Relaxed structures: AlB2As3

In AlB2As3, every Al atom was replaced by Sc, In or Sb. Each began in the structure of AlB2As3, and the atoms and the lattice relaxed within its symmetry.

InB2As3 (P-6m2), unstable to distortion according to a learned potential, relaxed in PBE+D3(BJ) (VASP):
{"group": "P-6m2", "cell": {"a": 3.411, "c": 21.794}, "sites": [["As", "1c", "1/3", "2/3", 0], ["As", "1f", "2/3", "1/3", 0.5], ["As", "2h", "1/3", "2/3", 0.3561], ["As", "2i", "2/3", "1/3", 0.1398], ["B", "1a", 0, 0, 0], ["B", "1b", 0, 0, 0.5], ["B", "2g", 0, 0, 0.1651], ["In", "2g", 0, 0, 0.27]]}

ScB2As3 (P-6m2), held on the lattice of AlB2As3, relaxed in PBE+D3(BJ) (VASP):
{"group": "P-6m2", "cell": {"a": 3.387, "c": 21.184}, "sites": [["As", "1c", "1/3", "2/3", 0], ["As", "1f", "2/3", "1/3", 0.5], ["As", "2h", "1/3", "2/3", 0.316], ["As", "2i", "2/3", "1/3", 0.1294], ["B", "1a", 0, 0, 0], ["B", "1b", 0, 0, 0.5], ["B", "2g", 0, 0, 0.0904], ["Sc", "2g", 0, 0, 0.2241]]}
